Relaxed structures: GaAlO3

One point defect at a time was put into GaAlO3: Al vacancy; F interstitial. The perfect cell has 40 atoms. Its lattice was held, and the atoms relaxed.

A neutral F interstitial in GaAlO3 (R32), 40-atom cell, spin-polarized, relaxed in PBEsol (VASP):
{"group": "R3", "cell": {"a": 9.788, "c": 13.23}, "sites": [["Al", "3a", 0, 0, 0.3958], ["Al", "3a", 0, 0, 0.6022], ["Al", "9b", 0.0011, 0.4984, 0.3949], ["Al", "9b", 0.0037, 0.5009, 0.6026], ["F", "3a", 0, 0, 0.2579], ["Ga", "3a", 0, 0, 0.1047], ["Ga", "3a", 0, 0, 0.8957], ["Ga", "9b", 0.1656, 0.8297, 0.4399], ["Ga", "9b", 0.1675, 0.8307, 0.2285], ["O", "9b", 0.0008, 0.3459, 0.9975], ["O", "9b", 0.0024, 0.1474, 0.4995], ["O", "9b", 0.0035, 0.8128, 0.3434], ["O", "9b", 0.0182, 0.1838, 0.8328], ["O", "9b", 0.0247, 0.6898, 0.835], ["O", "9b", 0.1536, 0.4713, 0.8258], ["O", "9b", 0.158, 0.1555, 0.9989], ["O", "9b", 0.1674, 0.6726, 0.3328]]}
